Relaxed structures from a DFT study of interstitial K in ZnInGaO4 (R3m)

They can include metastable forms and reference structures, such as a clean host or a free molecule. Learned potentials proposed many of the starting structures, and made any amorphous part.

A periodic cell (Ga9In9KO36Zn9, charge +1), relaxed in r2SCAN:
64
Lattice="-4.966 -8.6013 0 4.966 -8.6013 0 -1.6553 -4.7785 8.5883" pbc="T T T"
Zn -0.221 -11.597 0.088
Zn 1.659 -8.344 0.09
Zn -1.426 -3.003 0.095
O 0.001 -15.292 0.54
O 1.655 -12.448 0.523
O -3.325 -9.559 0.523
O -0.012 -9.549 0.509
O 3.331 -9.545 0.524
O -1.661 -6.676 0.523
O -1.778 -12.519 0.583
O 1.676 -6.534 0.583
O 0.138 -3.903 0.586
O -0.024 -11.479 2.405
O 3.347 -11.488 2.398
O 1.654 -8.573 2.405
O 0.005 -17.191 2.533
Ga 0.006 -15.294 2.508
O 1.648 -14.344 2.532
Ga -1.685 -12.438 2.535
Ga 1.658 -12.425 2.473
O -3.309 -11.454 2.516
Ga -3.309 -9.557 2.493
Ga 3.314 -9.558 2.474
Ga -0.01 -9.549 2.467
O -1.662 -8.596 2.456
Ga -1.654 -6.69 2.493
Ga 1.653 -6.655 2.534
O -0.011 -5.741 2.516
O -1.629 -14.349 2.589
Ga 0.038 -3.843 2.556
O -1.687 -18.19 4.402
O 1.666 -12.379 4.401
O -3.287 -9.573 4.437
O 0.014 -9.564 4.401
O -1.63 -6.701 4.437
O -3.339 -15.303 4.45
O 0.008 -15.294 4.53
O -4.966 -12.423 4.48
O -1.658 -12.392 4.451
In -0.001 -17.269 5.399
In -1.711 -14.303 5.424
In 1.714 -14.299 5.4
In -3.306 -11.458 5.538
In 3.306 -11.466 5.521
In 0.004 -11.436 5.49
In -1.628 -8.616 5.484
In 1.632 -8.618 5.49
In -0.006 -5.741 5.537
O -1.77 -16.323 6.576
O -3.309 -13.379 6.577
O 0.009 -13.24 6.576
O -4.978 -10.496 6.567
O -1.646 -10.508 6.575
O 1.66 -10.513 6.561
O -3.185 -7.717 6.581
O 0.003 -7.653 6.574
O -1.673 -4.774 6.569
K 0.01 -15.296 7.589
Zn -3.326 -13.371 8.548
Zn -4.969 -10.52 8.531
Zn -1.671 -10.524 8.523
Zn 1.692 -10.534 8.498
Zn 0.002 -7.627 8.523
Zn -1.651 -4.772 8.532

A periodic cell (Ga9In9KO36Zn9, charge +1), relaxed in r2SCAN:
64
Lattice="-4.966 -8.6013 0 4.966 -8.6013 0 -1.6553 -4.7785 8.5883" pbc="T T T"
Zn 0.04 -17.093 0.015
Zn -1.702 -14.222 0.013
Zn -1.496 -8.431 0.027
Zn 0.066 -11.497 0.106
Zn 2.961 -11.532 0.072
Zn 1.716 -8.581 0.052
Zn -3.329 -5.794 0.062
O -1.742 -12.278 0.495
O -3.148 -9.396 0.533
O -0.077 -15.239 0.575
O 0.031 -9.553 0.582
O 3.351 -9.625 0.553
O -1.679 -6.689 0.649
O 1.61 -6.652 0.585
O 1.488 -12.547 0.684
O -0.724 -4.236 0.88
O 0.004 -17.188 2.445
O -3.487 -11.475 2.42
O -1.666 -14.251 2.461
Ga -1.781 -12.351 2.5
O -0.079 -11.469 2.535
Ga -3.314 -9.559 2.508
O 1.674 -8.602 2.509
Ga 1.674 -6.673 2.536
Ga -0.035 -15.268 2.559
O 1.62 -14.358 2.563
Ga 1.57 -12.455 2.644
Ga 0.006 -9.566 2.557
Ga 3.324 -9.554 2.557
O -1.638 -8.618 2.619
Ga -1.694 -6.697 2.58
Ga -0.173 -3.864 2.616
O 3.154 -11.412 2.673
O -0.006 -5.818 2.82
O -1.589 -18.146 4.523
O -3.175 -15.314 4.455
O -0.023 -15.32 4.522
O -5.004 -12.371 4.532
O -1.736 -12.386 4.491
O -3.354 -9.589 4.475
O 0.02 -9.601 4.488
O -1.778 -6.724 4.529
O 1.596 -12.466 4.573
In -0.014 -5.745 5.299
In -1.674 -8.639 5.434
In 1.699 -8.646 5.432
In -1.637 -14.318 5.532
In -0.003 -17.213 5.609
In -3.351 -11.47 5.596
In -0.029 -11.474 5.59
In 3.279 -11.481 5.62
In 1.629 -14.356 5.653
O 0.123 -7.593 6.417
O -3.337 -13.504 6.649
O -1.677 -10.483 6.629
O 1.637 -10.494 6.632
O -1.624 -4.831 6.638
O -1.739 -16.204 6.706
O -0.041 -13.376 6.671
O -4.972 -10.522 6.683
O -3.317 -7.695 6.698
Zn -3.73 -15.484 7.872
K -1.129 -7.453 8.416
Zn -1.697 -10.549 8.58

A periodic cell (Ga9In9KO36Zn9, charge +1), relaxed in r2SCAN:
64
Lattice="-4.966 -8.6013 0 4.966 -8.6013 0 -1.6553 -4.7785 8.5883" pbc="T T T"
Zn 1.625 -14.258 0.013
Zn 1.653 -8.599 0.012
Zn 4.803 -8.568 0.009
Zn 3.302 -5.753 0.016
Zn -1.614 -2.82 0.035
Zn 0.283 -11.722 0.114
Zn 1.504 -3.046 0.101
O 0.027 -15.274 0.588
O -1.605 -12.453 0.591
O 3.296 -9.556 0.63
O -3.476 -9.526 0.565
O 1.668 -6.709 0.617
O -1.655 -6.585 0.625
O -0.078 -3.93 0.627
O 1.865 -12.511 0.7
O 0.392 -9.829 0.725
O -1.61 -8.65 2.417
O -3.302 -11.468 2.454
Ga -3.303 -9.538 2.534
O 0.004 -17.182 2.58
Ga 0.023 -15.289 2.58
O -1.639 -14.351 2.572
O 1.684 -14.378 2.598
Ga -1.631 -12.441 2.56
O 0.045 -11.569 2.631
O 3.334 -11.445 2.589
Ga 0.07 -9.611 2.559
Ga 3.32 -9.545 2.593
Ga -1.629 -6.741 2.582
Ga 1.676 -6.692 2.592
O 0.019 -5.764 2.626
Ga -0.014 -3.839 2.578
Ga 1.722 -12.465 2.652
O 1.698 -8.563 2.696
O -1.607 -18.169 4.545
O 0.035 -15.284 4.526
O -4.958 -12.39 4.491
O -1.668 -12.412 4.502
O 0 -9.564 4.51
O -3.264 -9.528 4.479
O -1.646 -6.744 4.523
O -3.269 -15.256 4.59
O 1.705 -12.449 4.57
In -1.594 -14.307 5.501
In -3.293 -11.408 5.498
In 1.685 -8.624 5.532
In -0.02 -5.717 5.474
In 0.04 -17.194 5.553
In 1.676 -14.349 5.602
In 0.018 -11.468 5.556
In 3.332 -11.453 5.599
In -1.621 -8.608 5.619
O -0.01 -13.369 6.636
O -3.409 -13.206 6.606
O -1.637 -10.518 6.633
O 1.66 -10.508 6.648
O -1.619 -4.773 6.645
O -1.57 -16.286 6.667
O -4.934 -10.505 6.656
O -3.284 -7.647 6.664
O 0.02 -7.646 6.69
K -3.131 -15.034 7.994
Zn -4.126 -12.814 8.392
Zn -1.629 -10.588 8.578

A periodic cell (Ga9In9KO36Zn9, charge +1), relaxed in r2SCAN:
64
Lattice="-4.966 -8.6013 0 4.966 -8.6013 0 -1.6553 -4.7785 8.5883" pbc="T T T"
Zn -3.284 -11.453 0.045
Zn 0.007 -11.306 0.044
Zn 1.67 -8.679 0.05
Zn -1.701 -8.527 0.012
Zn 0.094 -5.763 0.056
Zn 2.928 -5.83 0.104
O -1.657 -12.483 0.549
O 1.814 -12.269 0.539
O -1.667 -6.614 0.54
O 3.321 -9.563 0.648
O -3.349 -9.534 0.585
O -0.051 -9.479 0.592
O 0.004 -3.842 0.581
O 1.473 -6.849 0.701
O -0.608 -15.64 0.807
O 1.522 -14.347 2.409
O -0.003 -11.466 2.424
Ga 1.652 -12.437 2.508
O -3.306 -11.477 2.507
Ga -3.293 -9.552 2.54
O -1.662 -8.55 2.483
Ga -1.75 -6.646 2.524
Ga -0.14 -15.328 2.576
O -1.804 -14.301 2.626
Ga -1.658 -12.434 2.55
O 3.325 -11.494 2.631
Ga 3.295 -9.579 2.587
Ga -0.021 -9.541 2.572
O 1.646 -8.645 2.587
O -0.058 -5.742 2.571
Ga 0.003 -3.844 2.561
Ga 1.577 -6.738 2.658
O 0 -17.275 2.79
O -0.039 -15.247 4.509
O -4.934 -12.464 4.499
O 1.608 -12.464 4.467
O -1.596 -12.433 4.508
O -3.187 -9.593 4.463
O -0.018 -9.597 4.519
O -1.718 -6.671 4.491
O -1.736 -18.201 4.555
O -3.349 -15.347 4.581
In 0.016 -17.211 5.333
In 3.297 -11.527 5.425
In -3.254 -11.52 5.457
In -1.643 -8.599 5.546
In -1.674 -14.362 5.617
In 1.622 -14.345 5.576
In -0.002 -11.499 5.595
In 1.628 -8.636 5.645
In -0.021 -5.75 5.581
O -4.798 -10.473 6.475
O -3.317 -13.383 6.635
O -3.329 -7.716 6.618
O -1.671 -4.758 6.607
O -1.624 -16.311 6.664
O -0.001 -13.406 6.677
O 1.621 -10.576 6.694
O -1.689 -10.502 6.683
O -0.039 -7.653 6.665
Zn -3.846 -9.874 8.075
K -1.341 -18.693 8.224
Zn -3.162 -7.486 8.562
Zn -1.67 -4.801 8.559

A periodic cell (Ga9In9KO36Zn9, charge +1), relaxed in r2SCAN:
64
Lattice="-4.966 -8.6013 0 4.966 -8.6013 0 -1.6553 -4.7785 8.5883" pbc="T T T"
Zn -1.664 -8.743 0.002
Zn 1.638 -8.56 0.015
Zn -3.367 -5.85 0.047
Zn 3.277 -5.742 0.017
Zn 0.063 -5.996 0.055
O 1.811 -12.508 0.454
O -1.584 -12.433 0.523
O -3.404 -9.617 0.542
O 0.046 -9.61 0.528
O -1.685 -6.804 0.54
O 0.021 -4.067 0.478
O -0.008 -15.187 0.622
O 1.684 -6.694 0.617
O 3.362 -8.729 0.865
O -3.312 -11.573 2.402
O 0.07 -11.54 2.425
O 3.38 -11.362 2.395
O -1.67 -14.351 2.517
O 1.705 -14.334 2.509
Ga -1.613 -12.464 2.509
Ga 1.766 -12.41 2.457
Ga -3.309 -9.649 2.5
Ga 0.015 -9.637 2.513
O -1.645 -8.681 2.498
Ga -1.651 -6.754 2.514
O -0.018 -5.792 2.526
Ga -0.024 -3.88 2.47
Ga 0.005 -15.258 2.555
Ga 3.305 -9.434 2.591
Ga 1.656 -6.718 2.576
O 1.56 -8.607 2.66
O 0.106 -17.168 2.766
O 1.718 -12.415 4.434
O -3.253 -9.741 4.416
O -1.641 -6.722 4.449
O -1.696 -18.215 4.496
O -3.297 -15.301 4.524
O -0.015 -15.199 4.476
O -5 -12.461 4.456
O -1.613 -12.445 4.479
O 0.012 -9.683 4.488
In -0.007 -17.224 5.272
In -1.613 -8.672 5.343
In 1.67 -14.337 5.423
In -3.31 -11.569 5.492
In -0.001 -5.779 5.539
In -1.65 -14.363 5.598
In 0.025 -11.523 5.563
In 3.324 -11.489 5.561
In 1.649 -8.632 5.572
O -3.327 -7.834 6.357
O -1.603 -16.307 6.567
O -3.328 -13.419 6.627
O 0.05 -13.415 6.633
O 1.66 -10.562 6.636
O -4.869 -10.487 6.629
O -0.05 -7.703 6.593
O -1.671 -4.825 6.621
O -1.771 -10.506 6.662
Zn -3.282 -9.227 7.755
Zn -1.541 -16.33 8.533
K -2.84 -6.874 8.452
Zn -1.54 -21.765 8.564
Zn 0.031 -7.788 8.57

A periodic cell (Ga25In25KO100Zn25, charge +1), relaxed in r2SCAN:
176
Lattice="-8.2766 -4.7785 8.5883 0 9.557 8.5883 -8.2766 4.7785 -8.5883" pbc="T T T"
Ga -9.923 3.828 -6.075
Ga -6.616 3.827 -6.069
O -8.269 4.782 -6.089
Ga -8.27 6.691 -6.069
O -9.949 3.814 -4.143
O -6.625 3.831 -4.12
O -8.272 6.684 -4.12
In -3.31 1.966 -3.058
In -8.276 4.78 -3.057
In -4.971 4.796 -3.05
In -6.61 7.633 -3.05
In -8.229 10.487 -3.058
In -13.238 1.915 -3.04
In -9.935 1.915 -3.038
In -6.624 1.933 -3.031
In -11.586 4.775 -3.039
In -9.915 7.633 -3.031
O -11.587 2.868 -1.987
O -8.288 2.877 -1.987
O -4.979 2.901 -1.984
O -9.93 5.721 -1.987
O -6.623 5.734 -1.982
O -8.254 8.574 -1.984
Zn -11.587 2.868 -0.016
Zn -8.281 2.87 -0.016
Zn -5.012 2.937 -0.026
Zn -9.932 5.729 -0.017
Zn -6.623 5.733 -0.021
Zn -8.239 8.525 -0.027
Zn -3.312 0.286 0.13
Zn -9.683 11.325 0.132
O -13.242 1.912 0.541
O -9.932 1.912 0.542
O -6.617 1.918 0.543
O -11.587 4.779 0.542
O -8.273 4.781 0.547
O -9.926 7.647 0.542
O -3.31 2.113 0.592
O -4.959 4.821 0.567
O -6.582 7.63 0.566
O -8.101 10.411 0.592
O -3.309 0.046 2.433
O -9.89 11.446 2.429
Ga -8.279 -0.951 2.52
Ga -4.973 -0.95 2.514
Ga -11.586 -0.947 2.516
O -13.241 0.004 2.495
O -9.93 0.004 2.494
O -6.626 0.005 2.496
Ga -13.24 1.913 2.513
Ga -9.932 1.913 2.514
Ga -6.625 1.913 2.52
O -14.894 2.866 2.495
O -11.585 2.868 2.493
O -8.277 2.867 2.495
O -4.983 2.879 2.519
O -1.636 2.879 2.519
Ga -14.889 4.775 2.516
Ga -11.586 4.778 2.513
Ga -8.282 4.775 2.517
Ga -4.975 4.785 2.522
Ga -1.643 4.784 2.522
O -13.238 5.733 2.494
O -9.933 5.733 2.495
O -6.631 5.728 2.52
Ga -13.239 7.641 2.519
Ga -9.932 7.641 2.52
Ga -6.62 7.634 2.522
Ga -3.308 7.646 2.535
O -11.585 8.595 2.497
O -8.274 8.579 2.519
Ga -11.586 10.505 2.513
Ga -4.954 10.519 2.522
O -6.6 11.479 2.52
Ga -3.31 1.969 2.567
O -3.309 5.745 2.571
O -4.955 8.596 2.568
Ga -8.225 10.483 2.567
O -4.949 -0.964 4.446
O -11.586 10.534 4.445
O -11.586 -0.927 4.467
O -8.27 -0.946 4.468
O -13.238 1.915 4.462
O -9.935 1.915 4.463
O -6.625 1.903 4.469
O -3.311 1.914 4.488
O -14.873 4.766 4.467
O -11.587 4.776 4.463
O -8.3 4.766 4.468
O -4.991 4.756 4.467
O -1.628 4.756 4.466
O -13.232 7.648 4.467
O -9.941 7.648 4.469
O -6.653 7.636 4.467
O -8.275 10.513 4.487
O -4.972 10.547 4.467
O -3.309 7.647 4.558
In -3.31 5.666 5.448
In -1.593 8.638 5.449
In -9.924 0.017 5.538
In -6.62 0.001 5.534
In -11.586 2.869 5.535
In -8.287 2.854 5.538
In -13.224 5.734 5.538
In -9.949 5.733 5.538
In -6.668 5.708 5.531
In -11.587 8.603 5.532
In -5.025 8.637 5.453
In -8.271 -2.844 5.557
In -4.982 2.854 5.558
In -14.876 8.596 5.557
In -8.296 8.596 5.558
O -9.915 -1.878 6.603
O -6.608 -1.903 6.601
O -4.966 0.942 6.602
O -11.586 0.964 6.603
O -8.273 0.955 6.607
O -13.235 3.821 6.603
O -9.938 3.82 6.604
O -6.642 3.794 6.605
O -3.31 3.822 6.594
O -5.097 6.615 6.616
O -1.522 6.615 6.617
O -14.861 6.688 6.603
O -11.587 6.695 6.607
O -8.313 6.687 6.605
O -13.228 9.566 6.601
O -9.945 9.564 6.601
O -6.624 9.56 6.596
O -3.309 9.709 6.615
K -3.308 7.645 7.619
Zn -6.615 -1.909 8.571
Zn -9.885 -1.843 8.561
Zn -11.585 0.972 8.563
Zn -8.273 0.954 8.568
Zn -4.965 0.951 8.572
Zn -6.658 3.748 8.562
Zn -13.226 3.816 8.564
Zn -9.943 3.817 8.564
Zn -3.311 3.814 8.566
Zn -14.814 6.696 8.561
Zn -11.587 6.694 8.568
Zn -8.36 6.696 8.563
Zn -13.238 9.561 8.571
Zn -9.936 9.56 8.572
Zn -6.63 9.563 8.57
Zn -5.214 6.551 8.718
O -8.279 -2.861 9.13
O -6.623 0.002 9.135
O -4.972 2.868 9.131
O -3.311 5.724 9.14
O -14.895 8.596 9.13
O -11.587 8.599 9.136
O -8.28 8.596 9.131
O -4.973 8.606 9.139
O -1.645 8.61 9.139
O -9.936 0.041 9.155
O -11.584 2.868 9.165
O -8.314 2.851 9.156
O -6.795 5.634 9.18
O -13.209 5.711 9.155
O -9.965 5.71 9.157
O -5.004 6.669 11.022
O -8.264 0.95 11.107
Ga -8.274 2.856 11.111
O -6.62 3.801 11.106
Ga -9.94 5.741 11.111
O -11.586 6.703 11.108
O -8.294 6.701 11.106
O -9.938 3.818 11.158
Ga -6.67 5.706 11.154
O -8.242 2.858 13.055
O -6.622 5.735 13.075
O -9.922 5.77 13.055
O -8.272 4.782 15.182
Zn -8.267 4.785 17.154

A periodic cell (Ga9In9KO36Zn9, charge +1), relaxed in HSE06:
64
Lattice="-4.966 -8.6013 0 4.966 -8.6013 0 -1.6553 -4.7785 8.5883" pbc="T T T"
Zn -0.218 -11.593 0.098
Zn 1.656 -8.35 0.099
Zn -1.431 -2.998 0.102
O -0.003 -15.29 0.536
O 1.654 -12.446 0.532
O -3.324 -9.558 0.522
O -0.011 -9.551 0.519
O 3.329 -9.544 0.532
O -1.661 -6.678 0.522
O -1.774 -12.51 0.588
O 1.67 -6.543 0.588
O 0.13 -3.898 0.585
O -0.022 -11.481 2.417
O 3.345 -11.487 2.406
O 1.656 -8.573 2.417
O 0.011 -17.188 2.535
Ga 0.006 -15.294 2.501
O 1.649 -14.35 2.534
Ga -1.685 -12.437 2.539
Ga 1.66 -12.429 2.477
O -3.309 -11.455 2.518
Ga -3.304 -9.558 2.488
Ga -0.007 -9.552 2.475
Ga 3.319 -9.556 2.477
O -1.658 -8.599 2.466
Ga -1.651 -6.693 2.488
Ga 1.652 -6.656 2.539
O -0.01 -5.74 2.518
O -1.629 -14.35 2.591
Ga 0.036 -3.842 2.554
O -1.68 -18.186 4.404
O 1.668 -12.388 4.404
O -3.291 -9.573 4.433
O 0.013 -9.564 4.41
O -1.631 -6.697 4.433
O -3.334 -15.298 4.453
O 0.007 -15.294 4.533
O -4.966 -12.423 4.476
O -1.66 -12.399 4.453
In 0.001 -17.268 5.397
In -1.708 -14.304 5.423
In 1.714 -14.301 5.398
In -3.308 -11.46 5.534
In 3.308 -11.466 5.517
In 0.004 -11.44 5.495
In -1.631 -8.613 5.488
In 1.633 -8.617 5.494
In -0.005 -5.738 5.534
O -1.767 -16.319 6.571
O -3.308 -13.379 6.566
O 0.01 -13.245 6.571
O -4.977 -10.496 6.555
O -1.651 -10.511 6.562
O 1.663 -10.515 6.555
O -3.19 -7.713 6.578
O 0.002 -7.647 6.562
O -1.673 -4.774 6.555
K 0.008 -15.295 7.574
Zn -3.323 -13.373 8.544
Zn -4.971 -10.518 8.527
Zn -1.672 -10.521 8.516
Zn 1.683 -10.529 8.5
Zn -0.001 -7.627 8.516
Zn -1.653 -4.772 8.527

A periodic cell (Ga9In9KO36Zn9, net moment 1 μB), relaxed in HSE06:
64
Lattice="-4.966 -8.6013 0 4.966 -8.6013 0 -1.6553 -4.7785 8.5883" pbc="T T T"
Zn -0.223 -11.598 0.095
Zn 1.657 -8.343 0.096
Zn -1.425 -3.001 0.098
O -0.002 -15.29 0.542
O 1.655 -12.449 0.525
O -3.325 -9.56 0.521
O -0.012 -9.55 0.515
O 3.333 -9.544 0.525
O -1.66 -6.677 0.521
O -1.779 -12.514 0.588
O 1.672 -6.537 0.588
O 0.135 -3.901 0.584
O -0.024 -11.481 2.411
O 3.345 -11.487 2.4
O 1.655 -8.572 2.411
O 0.007 -17.191 2.532
Ga 0.004 -15.292 2.51
O 1.65 -14.345 2.531
Ga -1.688 -12.436 2.539
Ga 1.66 -12.427 2.474
O -3.312 -11.453 2.518
Ga -3.306 -9.559 2.488
Ga -0.007 -9.551 2.471
Ga 3.317 -9.557 2.473
O -1.66 -8.597 2.459
Ga -1.651 -6.691 2.488
Ga 1.65 -6.653 2.539
O -0.012 -5.738 2.518
O -1.634 -14.347 2.594
Ga 0.036 -3.842 2.552
O -1.685 -18.188 4.402
O 1.667 -12.382 4.402
O -3.288 -9.571 4.433
O 0.015 -9.565 4.407
O -1.631 -6.701 4.434
O -3.338 -15.303 4.453
O 0.009 -15.295 4.529
O -4.967 -12.422 4.476
O -1.658 -12.393 4.453
In 0 -17.272 5.399
In -1.71 -14.303 5.425
In 1.717 -14.299 5.4
In -3.306 -11.458 5.54
In 3.305 -11.464 5.525
In 0.006 -11.441 5.499
In -1.632 -8.614 5.487
In 1.636 -8.618 5.499
In -0.005 -5.741 5.54
O -1.763 -16.322 6.575
O -3.308 -13.379 6.568
O 0.012 -13.248 6.576
O -4.976 -10.499 6.556
O -1.646 -10.508 6.564
O 1.66 -10.513 6.558
O -3.188 -7.715 6.58
O 0.002 -7.653 6.564
O -1.67 -4.774 6.556
K 0.01 -15.296 7.587
Zn -3.325 -13.372 8.545
Zn -4.972 -10.521 8.525
Zn -1.671 -10.523 8.516
Zn 1.685 -10.53 8.502
Zn 0.001 -7.628 8.516
Zn -1.65 -4.769 8.525

A periodic cell (Ga9In9KO36Zn9, charge +1), relaxed in DD-RSH-CAM:
64
Lattice="-4.966 -8.6013 0 4.966 -8.6013 0 -1.6553 -4.7785 8.5883" pbc="T T T"
Zn -0.204 -11.586 0.111
Zn 1.656 -8.365 0.112
Zn -1.444 -2.99 0.114
O -0.006 -15.288 0.541
O 1.654 -12.447 0.545
O -3.322 -9.561 0.531
O -0.011 -9.551 0.534
O 3.33 -9.543 0.545
O -1.658 -6.678 0.531
O -1.763 -12.501 0.595
O 1.669 -6.558 0.595
O 0.118 -3.891 0.591
O -0.021 -11.48 2.421
O 3.343 -11.486 2.41
O 1.656 -8.575 2.421
O 0.012 -17.188 2.53
Ga 0.005 -15.293 2.5
O 1.649 -14.351 2.529
Ga -1.684 -12.435 2.54
Ga 1.659 -12.431 2.483
O -3.309 -11.457 2.517
Ga -3.303 -9.558 2.49
Ga -0.008 -9.551 2.484
Ga 3.32 -9.555 2.483
O -1.657 -8.599 2.466
Ga -1.649 -6.694 2.49
Ga 1.651 -6.657 2.54
O -0.008 -5.739 2.517
O -1.63 -14.349 2.586
Ga 0.034 -3.841 2.553
O -1.677 -18.184 4.405
O -3.333 -15.297 4.45
O 1.667 -12.392 4.405
O -3.293 -9.571 4.432
O 0.012 -9.563 4.415
O -1.634 -6.696 4.432
O 0.007 -15.294 4.527
O -4.966 -12.423 4.471
O -1.661 -12.401 4.45
In 0.001 -17.267 5.388
In -1.708 -14.304 5.412
In 1.714 -14.302 5.389
In -3.308 -11.46 5.524
In 3.308 -11.466 5.51
In 0.003 -11.441 5.495
In -1.634 -8.612 5.488
In 1.634 -8.615 5.494
In -0.005 -5.738 5.524
O -4.976 -10.497 6.541
O 1.663 -10.515 6.547
O -1.672 -4.775 6.542
O -1.761 -16.314 6.559
O -3.308 -13.38 6.553
O 0.008 -13.253 6.559
O -1.654 -10.512 6.554
O -3.197 -7.709 6.568
O 0.001 -7.645 6.554
K 0.007 -15.294 7.574
Zn -3.321 -13.373 8.546
Zn -4.97 -10.519 8.528
Zn -1.665 -10.517 8.522
Zn 1.674 -10.523 8.506
Zn -0.001 -7.635 8.522
Zn -1.651 -4.772 8.528

A periodic cell (Ga9In9KO36Zn9, net moment 1 μB), relaxed in DD-RSH-CAM:
64
Lattice="-4.966 -8.6013 0 4.966 -8.6013 0 -1.6553 -4.7785 8.5883" pbc="T T T"
Zn -0.21 -11.589 0.11
Zn 1.657 -8.358 0.111
Zn -1.438 -2.992 0.113
O -0.006 -15.288 0.543
O 1.655 -12.446 0.541
O -3.322 -9.562 0.53
O -0.01 -9.551 0.532
O 3.331 -9.544 0.541
O -1.656 -6.677 0.53
O -1.768 -12.505 0.596
O 1.669 -6.551 0.596
O 0.123 -3.894 0.592
O -0.024 -11.48 2.416
O 3.342 -11.485 2.407
O 1.654 -8.573 2.416
O 0.009 -17.19 2.527
Ga 0.004 -15.292 2.503
O 1.65 -14.348 2.526
Ga -1.686 -12.435 2.541
Ga 1.658 -12.429 2.481
O -3.311 -11.455 2.517
Ga -3.305 -9.558 2.49
Ga -0.009 -9.55 2.482
Ga 3.318 -9.555 2.481
O -1.66 -8.597 2.462
Ga -1.65 -6.693 2.49
Ga 1.65 -6.655 2.541
O -0.011 -5.738 2.517
O -1.634 -14.346 2.586
Ga 0.034 -3.841 2.554
O -1.68 -18.185 4.403
O 1.667 -12.389 4.403
O -3.291 -9.571 4.432
O 0.011 -9.563 4.412
O -1.633 -6.699 4.432
O -3.335 -15.3 4.451
O 0.008 -15.295 4.521
O -4.966 -12.423 4.47
O -1.66 -12.397 4.451
In 0.002 -17.269 5.391
In -1.706 -14.305 5.414
In 1.714 -14.302 5.392
In -3.309 -11.46 5.532
In 3.31 -11.467 5.516
In 0.005 -11.441 5.499
In -1.634 -8.613 5.492
In 1.635 -8.618 5.499
In -0.006 -5.738 5.532
O -4.975 -10.498 6.543
O 1.664 -10.516 6.548
O -1.671 -4.776 6.543
O -1.763 -16.321 6.562
O -3.305 -13.382 6.552
O 0.012 -13.248 6.563
O -1.65 -10.512 6.554
O -3.191 -7.713 6.571
O 0.003 -7.648 6.554
K 0.008 -15.295 7.574
Zn -3.321 -13.373 8.544
Zn -4.97 -10.52 8.527
Zn -1.664 -10.517 8.52
Zn 1.675 -10.524 8.505
Zn 0 -7.635 8.52
Zn -1.65 -4.771 8.526
